Relaxed structures: BiSb3Te6

In BiSb3Te6, every Te atom was replaced by S or Se. Each began in the structure of BiSb3Te6, and the atoms and the lattice relaxed within its symmetry.

BiSb3Se6 (R3m), relaxed in PBE+D3(BJ) (Quantum ESPRESSO):
{"group": "R3m", "cell": {"a": 4.054, "c": 56.172}, "sites": [["Bi", "3a", 0, 0, 0.2001], ["Sb", "3a", 0, 0, 0.3008], ["Sb", "3a", 0, 0, 0.6999], ["Sb", "3a", 0, 0, 0.799], ["Se", "3a", 0, 0, 0.0004], ["Se", "3a", 0, 0, 0.1048], ["Se", "3a", 0, 0, 0.3942], ["Se", "3a", 0, 0, 0.4986], ["Se", "3a", 0, 0, 0.6065], ["Se", "3a", 0, 0, 0.8957]]}
